InPOS3 (P1)

InPOS3 was modelled from GaPOS3 (P1) by replacing Ga by In.

Method
VASP relaxed the cell in r2SCAN, with PBE PAW potentials (O, P, S, In_d), a 520 eV cutoff, Gaussian smearing of 0.02 eV. A copy was also relaxed with the hybrid HSE06 (VASP).

Computing times, on virtual CPUs of a shared Intel Xeon server
Method | k-points | One run
r2SCAN (VASP) | 5×5×6 | not given
MS2 (GPAW) | 5×5×6 | 3.7 min on 6 CPUs
TASK (VASP) | 5×5×6 | not given
B3PW91 (VASP) | 3×3×3 | not given
HSE06 (VASP) | 3×3×3 | not given
One run is the wall time to compute the 6-atom cell from scratch, at fixed geometry with those k-points, plus any analysis of its bands, orbitals and charges, which differs between methods. Semilocal runs correct the energies, forces and stresses of B3PW91 (VASP) and HSE06 (VASP) for a coarse k-mesh, and a single run's time leaves them out.

The formation energy's elemental references include orthorhombic P and the S8 molecule. A mobility here is the drift mobility that phonons alone allow, with no impurities, defects or alloy disorder; a Hall mobility can be 0.6 to 2 times that. It is from the Boltzmann equation at the r2SCAN geometry, with bands fitted to a separate HSE06 run and spin–orbit coupling added. The phonons and couplings are PBEsol's, as the program for them takes no meta-GGA. The phonons are adjusted to match the speeds of sound and zone-centre vibrations of r2SCAN (VASP), and PBEsol's permittivity is lowered by a rule tuned to measured ones. In tests with r2SCAN the mobility was 0.7 to 1.2 times the highest measured one for the purest crystals (Si, Ge, GaAs and InP). Across 33 crystals this ratio was typically 1.3, as it was with PBEsol, and between 0.8 and 5 in four cases out of five. A change of under about 10% can be numerical. For electrons, two kinds of valley lie so close in energy that HSE06's usual error could change the mobility greatly. The HSE06 k-mesh is coarse, which can put its gap about 0.05 eV off.

Structure
{"space_group": "P1 (No. 1)", "abc_angstrom": [5.406, 5.814, 5.861], "angles": [119.01, 92.76, 114.75], "sites": [["O", "1a", 0.16, 0.7304, 0.9858], ["P", "1a", 0.2349, 0.5179, 0.7574], ["S", "1a", 0.8675, 0.215, 0.4237], ["S", "1a", 0.546, 0.7247, 0.6289], ["S", "1a", 0.384, 0.315, 0.883], ["In", "1a", 0.0031, 0.017, 0.0056]]}

Stability
At 0 K, r2SCAN finds no imaginary vibration at the zone centre.

Properties
Property | r2SCAN | HSE06
Band gap (eV) | 2.89 | 3.71
Formation energy (eV/atom) | −0.899 | −0.835
Volume per atom (Å³) | 23.14 | 23.67
Electron mobility at 300 K (mean over directions), in cm²/(V s) | 45.6 | n/a

In r2SCAN the gap is indirect; the valence edge is mainly S p; the conduction edge is mainly In s and S p. Local-orbital LDA in the program SIESTA disagrees on the volume per atom, giving 20.88 Å³. LDA in the program GPAW disagrees on the volume per atom, giving 21.14 Å³.